Relaxed structures: Mg3ZnO4

In Mg3ZnO4, every O atom was replaced by S or Se. Each began in the structure of Mg3ZnO4, and the atoms and the lattice relaxed within its symmetry.

Mg3ZnSe4 (Cmmm), relaxed in PBEsol (Quantum ESPRESSO):
{"group": "Cmmm", "cell": {"a": 7.637, "b": 10.839, "c": 3.816}, "sites": [["Mg", "2a", 0, 0, 0], ["Mg", "4f", 0.25, 0.25, 0.5], ["Se", "4h", 0.2396, 0.5, 0.5], ["Se", "4i", 0, 0.25, 0], ["Zn", "2b", 0, 0.5, 0]]}
